PdCu4In (P6/mmm)

This crystal was modelled from PtCu4Zn (P6/mmm) by replacing Zn by In, then replacing Pt by Pd.

r2SCAN: meta-GGA DFT (our DFT code), gave the structure
HSE06: hybrid DFT (our DFT code), relaxed for itself
PBEsol: plane-wave DFT (our DFT code), relaxed for itself
MACE-MPA-0: machine-learned potential, relaxed for itself

Computing times, on virtual CPUs of a shared AMD EPYC server
Method | k-points | One run
r2SCAN (our DFT code) | 11×11×7 | 31 s on 1 CPU
r2SCAN (VASP) | 11×11×7 | not given
PBEsol (our DFT code) | 11×11×7 | 21 s on 1 CPU
SCAN (VASP) | 11×11×7 | not given
rMS-RPBEl (VASP) | 11×11×7 | not given
HSE06 (our DFT code) | 9×9×6 | 29 s on 6 CPUs
HISS (our DFT code) | 9×9×6 | 47 s on 6 CPUs
MACE-MPA-0 | n/a | under 1 s on 1 CPU
One run is the wall time to compute the 6-atom cell from scratch, at fixed geometry with those k-points, plus any analysis of its bands, orbitals and charges, which differs between methods.

HSE06 tends to make a metal's bands too wide and its moments too large, so a GGA is often nearer to measurement. The density of states is a broadened average over interpolated bands, and can be 20% or more from the value at the Fermi level itself.

Hexagonal, P6/mmm (No. 191), with a = 4.207 Å, c = 5.349 Å
Cu 4h (1/3, 2/3, 0.235)
In 1b (0, 0, 1/2)
Pd 1a (0, 0, 0)

At 0 K, r2SCAN finds no imaginary vibration at the zone centre, though local-orbital optB88-vdW in the program SIESTA finds it unstable, with imaginary vibration at the zone centre (down to 55i cm⁻¹).

Property | r2SCAN | HSE06 | PBEsol | MACE-MPA-0
Formation energy (eV/atom) | −0.094 | −0.171 | −0.085 | −0.080
Volume per atom (Å³) | 13.67 | 14.07 | 13.45 | 14.27
Bulk modulus (GPa) | n/a | 121 | 147 | 115
Density of states at E_F (states/eV per atom) | 0.33 | 0.27 | 0.35 | n/a
Shear modulus (GPa) | n/a | n/a | 55 | 43
Debye temperature from elasticity (K) | n/a | n/a | 332 | 297
Highest phonon at Γ (cm⁻¹) | 226 | 213 | 233 | 206

It has no band gap in r2SCAN. It has none in HSE06 or HISS either.